BaCoSnSe4 (I-4)

The starting structure is that of BaFe2S4 (I4/m), with S replaced by Se and Fe replaced by equal parts of Co and Sn in one ordered arrangement.

How was it computed?
VASP relaxed the cell in PBE, with PBE PAW potentials (Co, Se, Sn_d, Ba_sv), a 450 eV cutoff, Gaussian smearing of 0.1 eV. A copy was also relaxed with the machine-learned potential SevenNet-0.

Computing times, on virtual CPUs of a shared server
Method | k-points | One run
PBE (VASP) | 7×7×7 | 5.1 min on 6 CPUs
SevenNet-0 | n/a | under 1 s on 1 CPU
One run is the wall time to compute the 7-atom cell from scratch, at fixed geometry with those k-points, plus any analysis of its bands, orbitals and charges, which differs between methods.

A machine-learned potential finds that this structure, once disturbed, distorts and gains at least 51 meV per atom. The spins were started parallel, and another order may lie lower.

Where are the atoms?
The crystal is tetragonal (I-4). Its primitive cell in JSON:
{"lattice_angstrom": [[-4.1371, 4.1371, 3.1593], [4.1371, -4.1371, 3.1593], [4.1371, 4.1371, -3.1593]], "species": ["Co", "Se", "Se", "Se", "Se", "Sn", "Ba"], "fractional": [[0.25, 0.75, 0.5], [0.6262, 0.7967, 0.4544], [0.8282, 0.3738, 0.1705], [0.2033, 0.6577, 0.8295], [0.3423, 0.1718, 0.5456], [0.75, 0.25, 0.5], [0.0, 0.0, 0.0]]}

What is known of its stability?
At 0 K, SevenNet-0 finds it unstable, with imaginary vibration at the zone centre (down to 36i cm⁻¹).

What does the calculation predict?
Method | Band gap (eV) | Formation energy (eV/atom) | Spin moment per atom (μB) | Volume per atom (Å³)
PBE | 0.54 | −0.686 | 0.43 | 30.90
SevenNet-0 | n/a | −0.772 | n/a | 28.41

In PBE the valence edge is mainly Co d; the conduction edge is mainly Co d.